Relaxed structures: Sr3Sn5

In Sr3Sn5, a fraction x of the Sr atoms was replaced by Ca. Every composition used one cell of 16 atoms with 6 of these sites, and the atoms and the lattice relaxed.

Sr3Sn5 (Cmcm), relaxed in r2SCAN:
{"group": "Cmcm", "cell": {"a": 10.731, "b": 8.665, "c": 10.933}, "sites": [["Sn", "4c", 0, 0.4528, 0.75], ["Sn", "8f", 0, 0.1866, 0.5537], ["Sn", "8g", 0.1974, 0.2082, 0.75], ["Sr", "4c", 0, 0.1506, 0.25], ["Sr", "8e", 0.2023, 0.5, 0]]}

Sr3Sn5 (Cmcm), relaxed in PBEsol:
{"group": "Cmcm", "cell": {"a": 10.57, "b": 8.492, "c": 10.8}, "sites": [["Sn", "4c", 0, 0.4605, 0.75], ["Sn", "8f", 0, 0.1889, 0.5528], ["Sn", "8g", 0.2013, 0.2095, 0.75], ["Sr", "4c", 0, 0.1444, 0.25], ["Sr", "8e", 0.2036, 0.5, 0]]}

Sr3Sn5 (Cmcm), relaxed in HSE06:
{"group": "Cmcm", "cell": {"a": 10.723, "b": 8.642, "c": 10.947}, "sites": [["Sn", "4c", 0, 0.4524, 0.75], ["Sn", "8f", 0, 0.1856, 0.5541], ["Sn", "8g", 0.1972, 0.207, 0.75], ["Sr", "4c", 0, 0.1513, 0.25], ["Sr", "8e", 0.2019, 0.5, 0]]}

Sr3Sn5 (Cmcm), relaxed in HISS:
{"group": "Cmcm", "cell": {"a": 10.712, "b": 8.655, "c": 10.923}, "sites": [["Sn", "4c", 0, 0.4498, 0.75], ["Sn", "8f", 0, 0.1844, 0.5548], ["Sn", "8g", 0.1955, 0.2066, 0.75], ["Sr", "4c", 0, 0.1536, 0.25], ["Sr", "8e", 0.2013, 0.5, 0]]}

Sr5CaSn10 (Amm2), relaxed in PBEsol:
{"group": "Amm2", "cell": {"a": 10.718, "b": 10.51, "c": 8.438}, "sites": [["Ca", "2b", 0.5, 0, 0.856], ["Sn", "2a", 0, 0, 0.5377], ["Sn", "2b", 0.5, 0, 0.4652], ["Sn", "4c", 0.202, 0, 0.8122], ["Sn", "4c", 0.304, 0, 0.186], ["Sn", "4d", 0, 0.2003, 0.7901], ["Sn", "4e", 0.5, 0.2046, 0.2125], ["Sr", "2a", 0, 0, 0.1436], ["Sr", "8f", 0.2505, 0.2035, 0.499]]}

Sr5CaSn10 (Amm2), relaxed in HISS:
{"group": "Amm2", "cell": {"a": 10.84, "b": 10.65, "c": 8.607}, "sites": [["Ca", "2b", 0.5, 0, 0.8453], ["Sn", "2a", 0, 0, 0.5488], ["Sn", "2b", 0.5, 0, 0.4532], ["Sn", "4c", 0.1994, 0, 0.8173], ["Sn", "4c", 0.3052, 0, 0.1818], ["Sn", "4d", 0, 0.1948, 0.7933], ["Sn", "4e", 0.5, 0.1979, 0.2087], ["Sr", "2a", 0, 0, 0.1531], ["Sr", "8f", 0.2506, 0.201, 0.4994]]}

Sr3Ca3Sn10 (C2), relaxed in PBEsol:
{"group": "C2", "cell": {"a": 8.342, "b": 10.399, "c": 10.645, "beta": 90.55}, "sites": [["Ca", "2a", 0, 0.294, 0], ["Ca", "2a", 0, 0.7069, 0], ["Ca", "2b", 0, 0.2977, 0.5], ["Sn", "4c", 0.0318, 0.5, 0.2447], ["Sn", "4c", 0.1943, 0.9986, 0.5543], ["Sn", "4c", 0.1968, 0.0008, 0.9525], ["Sn", "4c", 0.2074, 0.2066, 0.7522], ["Sn", "4c", 0.2138, 0.7932, 0.7559], ["Sr", "2b", 0, 0.7043, 0.5], ["Sr", "4c", 0.1355, 0.9995, 0.2515]]}

Sr3Ca3Sn10 (C2), relaxed in HSE06:
{"group": "C2", "cell": {"a": 8.477, "b": 10.554, "c": 10.818, "beta": 90.35}, "sites": [["Ca", "2a", 0, 0.2972, 0], ["Ca", "2a", 0, 0.7029, 0], ["Ca", "2b", 0, 0.3002, 0.5], ["Sn", "4c", 0.0425, 0.4999, 0.2456], ["Sn", "4c", 0.1891, 0.9989, 0.5556], ["Sn", "4c", 0.1906, 0.0005, 0.9504], ["Sn", "4c", 0.2032, 0.202, 0.7516], ["Sn", "4c", 0.2092, 0.7977, 0.7558], ["Sr", "2b", 0, 0.7025, 0.5], ["Sr", "4c", 0.1454, 0.9996, 0.2513]]}

Sr3Ca3Sn10 (C2), relaxed in HISS:
{"group": "C2", "cell": {"a": 8.493, "b": 10.551, "c": 10.807, "beta": 90.24}, "sites": [["Ca", "2a", 0, 0.2985, 0], ["Ca", "2a", 0, 0.7013, 0], ["Ca", "2b", 0, 0.3011, 0.5], ["Sn", "4c", 0.046, 0.4999, 0.2462], ["Sn", "4c", 0.1874, 0.999, 0.556], ["Sn", "4c", 0.1886, 0.0004, 0.9493], ["Sn", "4c", 0.2025, 0.2, 0.7513], ["Sn", "4c", 0.2079, 0.7996, 0.7555], ["Sr", "2b", 0, 0.702, 0.5], ["Sr", "4c", 0.1488, 0.9997, 0.251]]}

SrCa5Sn10 (Amm2), relaxed in PBEsol:
{"group": "Amm2", "cell": {"a": 10.502, "b": 10.261, "c": 8.24}, "sites": [["Ca", "2a", 0, 0, 0.1292], ["Ca", "8f", 0.2495, 0.2058, 0.5017], ["Sn", "2a", 0, 0, 0.5234], ["Sn", "2b", 0.5, 0, 0.4728], ["Sn", "4c", 0.1984, 0, 0.8049], ["Sn", "4c", 0.295, 0, 0.197], ["Sn", "4d", 0, 0.2125, 0.7855], ["Sn", "4e", 0.5, 0.2074, 0.2121], ["Sr", "2b", 0.5, 0, 0.869]]}

SrCa5Sn10 (Amm2), relaxed in HISS:
{"group": "Amm2", "cell": {"a": 10.677, "b": 10.419, "c": 8.388}, "sites": [["Ca", "2a", 0, 0, 0.1461], ["Ca", "8f", 0.2494, 0.2011, 0.5012], ["Sn", "2a", 0, 0, 0.5399], ["Sn", "2b", 0.5, 0, 0.4572], ["Sn", "4c", 0.1964, 0, 0.813], ["Sn", "4c", 0.2986, 0, 0.188], ["Sn", "4d", 0, 0.2049, 0.7926], ["Sn", "4e", 0.5, 0.2011, 0.2054], ["Sr", "2b", 0.5, 0, 0.8538]]}

Ca3Sn5 (Cmcm), relaxed in PBEsol:
{"group": "Cmcm", "cell": {"a": 10.19, "b": 8.178, "c": 10.42}, "sites": [["Ca", "4c", 0, 0.1288, 0.25], ["Ca", "8e", 0.2059, 0.5, 0], ["Sn", "4c", 0, 0.4782, 0.75], ["Sn", "8f", 0, 0.194, 0.5465], ["Sn", "8g", 0.2113, 0.2148, 0.75]]}

Ca3Sn5 (Cmcm), relaxed in HSE06:
{"group": "Cmcm", "cell": {"a": 10.345, "b": 8.312, "c": 10.587}, "sites": [["Ca", "4c", 0, 0.1399, 0.25], ["Ca", "8e", 0.2028, 0.5, 0], ["Sn", "4c", 0, 0.4667, 0.75], ["Sn", "8f", 0, 0.1886, 0.5483], ["Sn", "8g", 0.2064, 0.2098, 0.75]]}

Ca3Sn5 (Cmcm), relaxed in HISS:
{"group": "Cmcm", "cell": {"a": 10.349, "b": 8.332, "c": 10.585}, "sites": [["Ca", "4c", 0, 0.1449, 0.25], ["Ca", "8e", 0.2013, 0.5, 0], ["Sn", "4c", 0, 0.462, 0.75], ["Sn", "8f", 0, 0.1862, 0.5492], ["Sn", "8g", 0.2042, 0.2079, 0.75]]}
